Crystal record: Ba3SrO8 (Immm)

This crystal was modelled from BaO2 (I4/mmm) by replacing 25% of the Ba by Sr in an ordered pattern.

r2SCAN: meta-GGA DFT (our DFT code), gave the structure
HSE06: hybrid DFT (VASP), at the r2SCAN geometry
PBEsol: plane-wave DFT (our DFT code), relaxed for itself

Computing times, on virtual CPUs of a shared AMD EPYC server
Method | k-points | One run
r2SCAN (our DFT code) | 6×6×6 | 95 s on 1 CPU
PBEsol (our DFT code) | 6×6×6 | 62 s on 1 CPU
r2SCAN+D3(BJ) (our DFT code) | 6×6×6 | 77 s on 1 CPU
HSE06 (VASP) | 3×3×3 | not given
One run is the wall time to compute the 12-atom cell from scratch, at fixed geometry with those k-points, plus any analysis of its bands, orbitals and charges, which differs between methods.

A machine-learned potential finds that this structure, once disturbed, distorts and gains at least 14 meV per atom.

data_Ba3SrO8
_symmetry_space_group_name_H-M 'Immm'
_symmetry_Int_Tables_number 71
_cell_length_a 5.304
_cell_length_b 6.819
_cell_length_c 10.598
_cell_angle_alpha 90
_cell_angle_beta 90
_cell_angle_gamma 90
loop_
_atom_site_label
_atom_site_fract_x
_atom_site_fract_y
_atom_site_fract_z
O1 0 0.3909 0
O2 0 0.1086 0.2375
O3 0.5 0.1088 0
Sr1 0 0 0
Ba1 0.5 0 0.2493
Ba2 0 0 0.5

At 0 K, r2SCAN finds it unstable, with imaginary vibration at the zone centre (down to 68i cm⁻¹).

Band gap (eV): r2SCAN gives 2.88, HSE06 gives 4.04, PBEsol gives 2.23
Formation energy (eV/atom): r2SCAN gives −2.075, PBEsol gives −1.972
Volume per atom (Å³): r2SCAN gives 15.97, PBEsol gives 15.47
Mean static permittivity: r2SCAN gives 15.8, PBEsol gives 18.9
Harmonic-mean electron mass (m_e): r2SCAN gives 0.602, PBEsol gives 0.595

In r2SCAN the gap is direct in this ordered cell; the valence edge is mainly O p; the conduction edge is mainly Ba d.